Relaxed structures: SnGe11

One point defect at a time was put into SnGe11: Sn-on-Ge antisite (site 5 of 7); Ge interstitial. The perfect cell has 24 atoms. Its lattice was held, and the atoms relaxed.

SnGe11 (Pmm2), relaxed in r2SCAN (VASP):
{"group": "Pmm2", "cell": {"a": 4.064, "b": 12.212, "c": 5.749}, "sites": [["Ge", "1a", 0, 0, 0.0019], ["Ge", "1b", 0, 0.5, 0.2201], ["Ge", "1c", 0.5, 0, 0.7545], ["Ge", "2g", 0, 0.1642, 0.2554], ["Ge", "2g", 0, 0.3271, 0.9994], ["Ge", "2h", 0.5, 0.162, 0.5013], ["Ge", "2h", 0.5, 0.3226, 0.7562], ["Sn", "1d", 0.5, 0.5, 0.499]]}

SnGe11 (Pmm2), relaxed in PBEsol (GPAW):
{"group": "Pmm2", "cell": {"a": 4.068, "b": 12.231, "c": 5.756}, "sites": [["Ge", "1a", 0, 0, 0.0018], ["Ge", "1b", 0, 0.5, 0.2205], ["Ge", "1c", 0.5, 0, 0.7546], ["Ge", "2g", 0, 0.1642, 0.2552], ["Ge", "2g", 0, 0.3271, 0.9996], ["Ge", "2h", 0.5, 0.162, 0.5012], ["Ge", "2h", 0.5, 0.3229, 0.7557], ["Sn", "1d", 0.5, 0.5, 0.4997]]}

A neutral Sn-on-Ge antisite (site 5 of 7) in SnGe11 (Pmm2), 24-atom cell, relaxed in r2SCAN (VASP):
{"group": "Amm2", "cell": {"a": 12.212, "b": 8.128, "c": 11.499}, "sites": [["Ge", "2a", 0, 0, 0.5], ["Ge", "2b", 0.5, 0, 0.3895], ["Ge", "2b", 0.5, 0, 0.8883], ["Ge", "4c", 0.1646, 0, 0.373], ["Ge", "4c", 0.1746, 0, 0.8683], ["Ge", "4c", 0.3276, 0, 0.5003], ["Ge", "4c", 0.3309, 0, 0.9999], ["Ge", "4d", 0, 0.2393, 0.6298], ["Ge", "8f", 0.1651, 0.2498, 0.7496], ["Ge", "8f", 0.3236, 0.2488, 0.1205], ["Sn", "2a", 0, 0, 0.9992], ["Sn", "4e", 0.5, 0.2497, 0.2501]]}

A neutral Sn-on-Ge antisite (site 5 of 7) in SnGe11 (Pmm2), 24-atom cell, relaxed in PBEsol (GPAW):
{"group": "Amm2", "cell": {"a": 12.231, "b": 8.135, "c": 11.512}, "sites": [["Ge", "2a", 0, 0, 0.4999], ["Ge", "2b", 0.5, 0, 0.3892], ["Ge", "2b", 0.5, 0, 0.8877], ["Ge", "4c", 0.1646, 0, 0.3731], ["Ge", "4c", 0.1743, 0, 0.8686], ["Ge", "4c", 0.3277, 0, 0.5003], ["Ge", "4c", 0.331, 0, 0.9999], ["Ge", "4d", 0, 0.2395, 0.6296], ["Ge", "8f", 0.1651, 0.25, 0.2497], ["Ge", "8f", 0.324, 0.2489, 0.1207], ["Sn", "2a", 0, 0, 0.9992], ["Sn", "4e", 0.5, 0.2496, 0.2498]]}

A neutral Ge interstitial in SnGe11 (Pmm2), 24-atom cell, relaxed in r2SCAN (VASP):
25
Lattice="-4.0639 0 -5.7494 4.0639 0 -5.7494 0 -12.2124 0" pbc="T T T"
Ge 0 -8.252 -11.461
Ge 0 -3.974 -11.48
Ge 0 -0.029 -11.462
Ge 0 -6.114 -10.27
Ge 0 -10.246 -10.018
Ge 0 -2.009 -10.006
Ge -2.009 -10.287 -8.6
Ge 2.009 -10.287 -8.6
Sn -1.997 -6.02 -8.631
Sn 1.997 -6.02 -8.631
Ge -2.032 -1.962 -8.618
Ge 2.032 -1.962 -8.618
Ge -2.01 -8.261 -7.125
Ge 2.01 -8.261 -7.125
Ge -2.052 -3.875 -7.129
Ge 2.052 -3.875 -7.129
Ge -2.047 -0.031 -7.134
Ge 2.047 -0.031 -7.134
Ge 0 -3.838 -5.799
Ge 0 -0.132 -5.79
Ge 0 -8.261 -5.678
Ge 0 -5.947 -4.581
Ge 0 -10.424 -4.304
Ge 0 -1.989 -4.228
Ge 0 -8.126 -3.085

A neutral Ge interstitial in SnGe11 (Pmm2), 24-atom cell, relaxed in PBEsol (GPAW):
25
Lattice="-4.0677 0 -5.7561 4.0677 0 -5.7561 0 -12.2312 0" pbc="T T T"
Ge 0 -8.262 -11.485
Ge 0 -3.982 -11.493
Ge 0 -0.028 -11.479
Ge 0 -6.124 -10.281
Ge 0 -10.257 -10.038
Ge 0 -2.012 -10.023
Ge -2.016 -10.282 -8.619
Ge 2.016 -10.282 -8.619
Sn -1.997 -6.039 -8.634
Sn 1.997 -6.039 -8.634
Ge -2.059 -0.021 -7.157
Ge 2.059 -0.021 -7.157
Ge -1.981 -8.269 -7.112
Ge 1.981 -8.269 -7.112
Ge -2.059 -3.886 -7.148
Ge 2.059 -3.886 -7.148
Ge 0 -3.851 -5.824
Ge 0 -0.147 -5.826
Ge 0 -8.269 -5.64
Ge 0 -5.954 -4.57
Ge 0 -10.454 -4.322
Ge 0 -2 -4.244
Ge 0 -8.151 -3.017
Ge -2.034 -1.962 -2.881
Ge 2.034 -1.962 -2.881
